Relaxed structures: TeO2

In TeO2, one Te atom in 8 was replaced by Ru, Pd or W. All runs used one cell of 24 atoms, in which the atoms and the lattice relaxed.

Ru substituting for Te in TeO2 (P41212), 1 in 8, spin-polarized, relaxed in HSE06:
{"group": "C2", "cell": {"a": 15.723, "b": 7.045, "c": 6.945, "beta": 114.78}, "sites": [["O", "4c", 0.0255, 0.5304, 0.2267], ["O", "4c", 0.0294, 0.0427, 0.7542], ["O", "4c", 0.0972, 0.6953, 0.6389], ["O", "4c", 0.1038, 0.2141, 0.1407], ["O", "4c", 0.1196, 0.8529, 0.166], ["O", "4c", 0.175, 0.2771, 0.709], ["O", "4c", 0.2197, 0.9325, 0.9252], ["O", "4c", 0.2285, 0.464, 0.4172], ["Ru", "2a", 0, 0.0382, 0], ["Te", "2b", 0, 0.5257, 0.5], ["Te", "4c", 0.1245, 0.4849, 0.1497], ["Te", "4c", 0.1259, 0.9973, 0.6601], ["Te", "4c", 0.2362, 0.9767, 0.2351]]}

Ru substituting for Te in TeO2 (P41212), 1 in 8, spin-polarized, relaxed in PBEsol:
{"group": "C2", "cell": {"a": 15.617, "b": 6.876, "c": 6.828, "beta": 114.83}, "sites": [["O", "4c", 0.0214, 0.527, 0.2141], ["O", "4c", 0.0253, 0.0382, 0.743], ["O", "4c", 0.0996, 0.6832, 0.6395], ["O", "4c", 0.1065, 0.2099, 0.1391], ["O", "4c", 0.1202, 0.8464, 0.1697], ["O", "4c", 0.1664, 0.2871, 0.7004], ["O", "4c", 0.2211, 0.9298, 0.923], ["O", "4c", 0.23, 0.4736, 0.4148], ["Ru", "2a", 0, 0.0323, 0], ["Te", "2b", 0, 0.5051, 0.5], ["Te", "4c", 0.1237, 0.4976, 0.1315], ["Te", "4c", 0.1255, 0.997, 0.6451], ["Te", "4c", 0.238, 0.9915, 0.2381]]}

Ru substituting for Te in TeO2 (P41212), 1 in 8, spin-polarized, relaxed in r2SCAN:
{"group": "C2", "cell": {"a": 15.818, "b": 6.936, "c": 6.866, "beta": 114.44}, "sites": [["O", "4c", 0.0242, 0.5348, 0.2211], ["O", "4c", 0.0291, 0.0407, 0.7489], ["O", "4c", 0.0972, 0.6891, 0.6392], ["O", "4c", 0.1035, 0.213, 0.1434], ["O", "4c", 0.1227, 0.8482, 0.1746], ["O", "4c", 0.1717, 0.2821, 0.7094], ["O", "4c", 0.2188, 0.9269, 0.9213], ["O", "4c", 0.227, 0.4686, 0.4159], ["Ru", "2a", 0, 0.036, 0], ["Te", "2b", 0, 0.516, 0.5], ["Te", "4c", 0.1238, 0.4926, 0.1425], ["Te", "4c", 0.1259, 0.9956, 0.6525], ["Te", "4c", 0.2375, 0.9825, 0.2357]]}

Pd substituting for Te in TeO2 (P41212), 1 in 8, relaxed in HSE06:
{"group": "C2", "cell": {"a": 15.743, "b": 7.033, "c": 6.975, "beta": 115.29}, "sites": [["O", "4c", 0.0246, 0.5278, 0.225], ["O", "4c", 0.0264, 0.0491, 0.7421], ["O", "4c", 0.0976, 0.6934, 0.6398], ["O", "4c", 0.1044, 0.2121, 0.1355], ["O", "4c", 0.1183, 0.8503, 0.1633], ["O", "4c", 0.1758, 0.2777, 0.7063], ["O", "4c", 0.2195, 0.9361, 0.929], ["O", "4c", 0.2276, 0.4617, 0.4164], ["Pd", "2a", 0, 0.0359, 0], ["Te", "2b", 0, 0.5235, 0.5], ["Te", "4c", 0.1237, 0.486, 0.1495], ["Te", "4c", 0.1245, 0.9984, 0.6619], ["Te", "4c", 0.2355, 0.9777, 0.2347]]}

Pd substituting for Te in TeO2 (P41212), 1 in 8, relaxed in PBEsol:
{"group": "C2", "cell": {"a": 15.676, "b": 6.876, "c": 6.863, "beta": 115.49}, "sites": [["O", "4c", 0.0212, 0.5246, 0.2133], ["O", "4c", 0.0226, 0.0459, 0.7308], ["O", "4c", 0.0999, 0.6818, 0.6423], ["O", "4c", 0.1084, 0.2075, 0.136], ["O", "4c", 0.121, 0.8417, 0.17], ["O", "4c", 0.1662, 0.288, 0.6947], ["O", "4c", 0.2216, 0.9355, 0.9277], ["O", "4c", 0.2295, 0.4721, 0.4148], ["Pd", "2a", 0, 0.0292, 0], ["Te", "2b", 0, 0.5032, 0.5], ["Te", "4c", 0.1233, 0.4974, 0.132], ["Te", "4c", 0.1238, 0.9976, 0.6481], ["Te", "4c", 0.2382, 0.9917, 0.2399]]}

Pd substituting for Te in TeO2 (P41212), 1 in 8, relaxed in r2SCAN:
{"group": "C2", "cell": {"a": 15.862, "b": 6.924, "c": 6.895, "beta": 115.01}, "sites": [["O", "4c", 0.0236, 0.5314, 0.2195], ["O", "4c", 0.026, 0.0486, 0.7357], ["O", "4c", 0.0975, 0.6882, 0.641], ["O", "4c", 0.1052, 0.21, 0.139], ["O", "4c", 0.1229, 0.8433, 0.1745], ["O", "4c", 0.1716, 0.2837, 0.7049], ["O", "4c", 0.2185, 0.9318, 0.9256], ["O", "4c", 0.2262, 0.4665, 0.4149], ["Pd", "2a", 0, 0.0315, 0], ["Te", "2b", 0, 0.5144, 0.5], ["Te", "4c", 0.1232, 0.493, 0.1418], ["Te", "4c", 0.1242, 0.9971, 0.6543], ["Te", "4c", 0.2371, 0.9834, 0.2366]]}

W substituting for Te in TeO2 (P41212), 1 in 8, spin-polarized, relaxed in HSE06:
{"group": "C2", "cell": {"a": 15.864, "b": 7.092, "c": 6.949, "beta": 114.88}, "sites": [["O", "4c", 0.0252, 0.537, 0.2273], ["O", "4c", 0.0297, 0.0311, 0.7486], ["O", "4c", 0.0971, 0.6959, 0.6376], ["O", "4c", 0.1003, 0.2227, 0.1349], ["O", "4c", 0.1227, 0.8558, 0.1688], ["O", "4c", 0.1731, 0.2778, 0.7093], ["O", "4c", 0.2208, 0.9291, 0.9214], ["O", "4c", 0.2259, 0.4661, 0.4237], ["Te", "2b", 0, 0.5277, 0.5], ["Te", "4c", 0.1243, 0.4873, 0.1539], ["Te", "4c", 0.1264, 0.9919, 0.6574], ["Te", "4c", 0.2393, 0.9742, 0.2355], ["W", "2a", 0, 0.0344, 0]]}

W substituting for Te in TeO2 (P41212), 1 in 8, spin-polarized, relaxed in PBEsol:
{"group": "C2", "cell": {"a": 15.644, "b": 6.944, "c": 6.857, "beta": 114.64}, "sites": [["O", "4c", 0.0196, 0.5302, 0.213], ["O", "4c", 0.0264, 0.0206, 0.7452], ["O", "4c", 0.1009, 0.6819, 0.6337], ["O", "4c", 0.1026, 0.2195, 0.1274], ["O", "4c", 0.1197, 0.8557, 0.1693], ["O", "4c", 0.1668, 0.2864, 0.7019], ["O", "4c", 0.2221, 0.928, 0.9204], ["O", "4c", 0.2285, 0.4743, 0.4189], ["Te", "2b", 0, 0.5063, 0.5], ["Te", "4c", 0.1236, 0.5005, 0.1351], ["Te", "4c", 0.1268, 0.9934, 0.6437], ["Te", "4c", 0.241, 0.9904, 0.2389], ["W", "2a", 0, 0.0318, 0]]}

W substituting for Te in TeO2 (P41212), 1 in 8, spin-polarized, relaxed in r2SCAN:
{"group": "C2", "cell": {"a": 15.91, "b": 7.005, "c": 6.881, "beta": 114.51}, "sites": [["O", "4c", 0.0242, 0.5408, 0.2228], ["O", "4c", 0.0291, 0.0288, 0.7456], ["O", "4c", 0.0974, 0.6905, 0.638], ["O", "4c", 0.0998, 0.2219, 0.1355], ["O", "4c", 0.124, 0.8537, 0.1734], ["O", "4c", 0.1708, 0.2817, 0.7101], ["O", "4c", 0.2202, 0.924, 0.9183], ["O", "4c", 0.2252, 0.4697, 0.4213], ["Te", "2b", 0, 0.5194, 0.5], ["Te", "4c", 0.124, 0.4929, 0.1469], ["Te", "4c", 0.1264, 0.9906, 0.6508], ["Te", "4c", 0.24, 0.9793, 0.2351], ["W", "2a", 0, 0.0327, 0]]}
